Relaxed structures: RbK3Au2P2

In RbK3Au2P2, one K atom in 12 (site 2 of 3) was replaced by Sr, Cs or Ba. All runs used one cell of 32 atoms, in which the atoms and the lattice relaxed.

Sr substituting for K (site 2 of 3) in RbK3Au2P2 (Pm), 1 in 12, relaxed in r2SCAN:
32
Lattice="-4.4199 -6.1682 -6.0525 4.4199 -6.1682 6.0525 -7.8422 0 5.9248" pbc="T T T"
P -4.007 -6.168 -2.603
Au -2.791 -4.626 -1.238
Au -2.993 -7.713 -1.066
Rb -6.166 -6.193 -0.019
Rb 0.039 -12.263 0.07
Rb 0.039 -6.242 0.07
P -1.545 -3.084 0.145
P -1.927 -9.252 0.447
K -4.587 -3.084 1.462
K -4.953 -9.252 1.762
K 1.216 -9.252 1.772
K 1.256 -3.084 1.837
K -8.87 -6.256 1.949
K -2.699 -12.271 2.05
K -2.699 -6.234 2.05
P -5.718 -6.154 3.355
P 0.413 -6.168 3.45
Sr -7.408 -3.084 3.63
K -7.659 -9.252 3.771
K -1.483 -9.252 3.849
K -1.465 -3.084 3.84
Au 1.629 -7.71 4.814
Au -4.703 -4.565 4.822
Au -4.703 -1.603 4.822
Au -4.712 -10.778 4.907
Au -4.712 -7.726 4.907
Au 1.427 -4.623 4.987
Rb -1.746 -6.143 6.034
P -3.601 -3.084 6.394
P -3.602 -9.252 6.468
K -4.45 -6.08 8.002
P -1.298 -6.182 9.407

Sr substituting for K (site 2 of 3) in RbK3Au2P2 (Pm), 1 in 12, relaxed in PBEsol:
32
Lattice="-4.3991 -6.0718 -6.0073 4.3991 -6.0718 6.0073 -7.795 0 5.873" pbc="T T T"
Rb -4.359 -6.013 -5.938
P -4.001 -6.069 -2.591
Au -2.773 -4.555 -1.227
Au -2.974 -7.589 -1.058
Rb -6.129 -6.093 -0.022
Rb 0.04 -6.131 0.07
P -1.521 -3.036 0.152
P -1.903 -9.108 0.45
K -4.555 -3.036 1.45
K -4.916 -9.108 1.734
K 1.221 -9.108 1.756
K 1.26 -3.036 1.811
K -8.83 -6.15 1.942
K -2.689 -12.074 2.045
K -2.689 -6.141 2.045
P -5.706 -6.047 3.308
P 0.398 -6.074 3.416
Sr -7.364 -3.036 3.594
K -7.617 -9.108 3.741
K -1.464 -9.108 3.815
K -1.449 -3.036 3.804
Au 1.626 -7.589 4.781
Au -4.673 -4.5 4.789
Au -4.673 -1.572 4.789
Au -4.686 -10.621 4.857
Au -4.686 -7.595 4.857
Au 1.425 -4.554 4.949
Rb -1.73 -6.05 5.985
P -3.562 -3.036 6.346
P -3.581 -9.108 6.403
K -4.431 -5.994 7.949
P -1.307 -6.096 9.316

Cs substituting for K (site 2 of 3) in RbK3Au2P2 (Pm), 1 in 12, relaxed in r2SCAN:
32
Lattice="-4.3641 -6.2941 -6.0565 4.3641 -6.2941 6.0565 -7.9463 0 6.0824" pbc="T T T"
P -3.862 -6.247 -2.628
Au -2.916 -7.859 -1.119
Au -2.991 -4.693 -1.018
Rb -6.092 -6.268 -0.02
P -1.906 -9.441 0.383
P -2.034 -3.147 0.578
K -4.917 -9.441 1.817
K 1.225 -9.441 1.833
K -4.974 -3.147 1.869
K 1.204 -3.147 1.871
K -8.832 -6.326 1.994
K -2.704 -6.275 2.059
K -2.704 -0.02 2.059
P -5.704 -6.286 3.429
P 0.502 -6.342 3.428
K -7.651 -9.441 3.893
K -1.521 -9.441 3.864
Cs -7.753 -3.147 3.897
K -1.534 -3.147 3.926
Au -4.713 -10.998 4.903
Au -4.713 -7.884 4.903
Au 1.448 -4.729 4.938
Au 1.373 -7.895 5.039
Au -4.689 -4.736 4.973
Au -4.689 -1.558 4.973
Rb -1.728 -6.32 6.037
Rb -7.916 -12.575 6.068
Rb -7.916 -6.307 6.068
P -3.703 -9.441 6.414
P -3.712 -3.147 6.487
K -4.468 -6.262 8.05
P -1.34 -6.302 9.486

Cs substituting for K (site 2 of 3) in RbK3Au2P2 (Pm), 1 in 12, relaxed in PBEsol:
32
Lattice="-4.3578 -6.183 -6.0174 4.3578 -6.183 6.0174 -7.8932 0 6.0132" pbc="T T T"
P -3.871 -6.145 -2.625
Au -2.907 -7.722 -1.112
Au -2.969 -4.615 -1.03
Rb -12.223 -6.174 -0.011
Rb -6.065 -6.16 -0.026
P -1.88 -9.275 0.387
P -1.997 -3.092 0.555
K -4.88 -9.275 1.776
K 1.236 -9.275 1.806
K -4.926 -3.092 1.822
K 1.217 -3.092 1.837
K -8.801 -6.212 1.98
K -2.699 -6.165 2.05
K -2.699 -0.018 2.05
P -5.689 -6.173 3.384
P 0.486 -6.221 3.392
K -7.608 -9.275 3.84
K -1.505 -9.275 3.826
Cs -7.691 -3.092 3.835
K -1.515 -3.092 3.876
Au -4.679 -10.805 4.857
Au -4.679 -7.744 4.857
Au -4.658 -4.65 4.924
Au 1.451 -4.644 4.905
Au -4.658 -1.533 4.924
Au 1.389 -7.751 4.987
Rb -7.865 -6.192 6.006
Rb -1.707 -6.206 5.991
P -3.654 -9.275 6.368
P -3.658 -3.092 6.431
K -4.443 -6.154 7.997
P -1.331 -6.193 9.402

Ba substituting for K (site 2 of 3) in RbK3Au2P2 (Pm), 1 in 12, relaxed in r2SCAN:
32
Lattice="-4.4241 -6.1715 -6.0951 4.4241 -6.1715 6.0951 -7.8506 0 5.968" pbc="T T T"
Rb -4.383 -6.109 -6.021
P -3.958 -6.15 -2.629
Au -2.819 -4.611 -1.195
Au -2.975 -7.709 -1.081
Rb -6.135 -6.182 -0.04
Rb 0.041 -6.234 0.074
P -1.653 -3.086 0.297
P -1.932 -9.257 0.441
K -4.664 -3.086 1.545
K -4.938 -9.257 1.783
K 1.203 -9.257 1.779
K -8.861 -6.267 1.929
K 1.254 -3.086 1.876
K -2.695 -12.308 2.067
K -2.695 -6.207 2.067
P -5.737 -6.084 3.363
P 0.466 -6.193 3.467
Ba -7.515 -3.086 3.647
K -7.662 -9.257 3.813
K -1.453 -9.257 3.851
K -1.462 -3.086 3.882
Au -4.715 -10.836 4.882
Au -4.715 -7.679 4.882
Au 1.605 -7.732 4.9
Au -4.678 -4.566 4.892
Au -4.678 -1.605 4.892
Au 1.449 -4.634 5.014
Rb -1.711 -6.161 6.055
P -3.653 -9.257 6.378
P -3.586 -3.086 6.462
K -4.437 -6.076 8.024
P -1.313 -6.259 9.458

Ba substituting for K (site 2 of 3) in RbK3Au2P2 (Pm), 1 in 12, relaxed in PBEsol:
32
Lattice="-4.4037 -6.076 -6.0446 4.4037 -6.076 6.0446 -7.8011 0 5.909" pbc="T T T"
Rb -4.36 -6.022 -5.97
P -3.957 -6.058 -2.614
Au -2.796 -4.544 -1.192
Au -2.957 -7.589 -1.07
Rb -6.102 -6.085 -0.041
Rb 0.043 -6.13 0.075
P -1.622 -3.038 0.287
P -1.904 -9.114 0.446
K -4.622 -3.038 1.523
K -4.9 -9.114 1.748
K 1.207 -9.114 1.757
K 1.256 -3.038 1.842
K -8.821 -6.163 1.922
K -2.686 -12.114 2.058
K -2.686 -6.114 2.058
P -5.721 -5.986 3.319
P 0.447 -6.094 3.431
Ba -7.462 -3.038 3.602
K -7.617 -9.114 3.771
K -1.441 -9.114 3.817
K -1.447 -3.038 3.84
Au -4.687 -10.669 4.833
Au -4.687 -7.559 4.833
Au -4.65 -4.499 4.849
Au -4.65 -1.577 4.849
Au 1.608 -7.608 4.853
Au 1.446 -4.563 4.974
Rb -1.699 -6.067 6.004
P -3.622 -9.114 6.326
P -3.546 -3.038 6.406
K -4.417 -5.989 7.966
P -1.317 -6.166 9.364

Ba substituting for K (site 2 of 3) in RbK3Au2P2 (Pm), 1 in 12, relaxed in r2SCAN+D3(BJ):
32
Lattice="-4.4016 -6.0681 -6.0734 4.4016 -6.0681 6.0734 -7.7557 0 5.9069" pbc="T T T"
Rb -4.352 -6 -5.995
P -3.94 -6.049 -2.648
Au -2.803 -4.537 -1.19
Au -2.946 -7.582 -1.085
Rb -6.063 -6.08 -0.059
Rb 0.05 -6.136 0.079
P -1.643 -3.034 0.328
P -1.894 -9.102 0.454
K -4.642 -3.034 1.523
K -4.887 -9.102 1.742
K 1.195 -9.102 1.769
K -8.762 -6.16 1.891
K 1.248 -3.034 1.862
K -2.657 -12.114 2.053
K -2.657 -6.09 2.053
P -5.685 -5.998 3.304
P 0.461 -6.087 3.426
Ba -7.451 -3.034 3.61
K -7.583 -9.102 3.751
K -1.437 -9.102 3.818
K -1.441 -3.034 3.835
Au -4.649 -10.642 4.838
Au -4.649 -7.563 4.838
Au -4.615 -4.503 4.843
Au -4.615 -1.565 4.843
Au 1.599 -7.599 4.883
Au 1.456 -4.555 4.989
Rb -1.661 -6.057 6.014
P -3.572 -9.102 6.36
P -3.521 -3.034 6.415
K -4.361 -5.977 7.965
P -1.283 -6.138 9.377
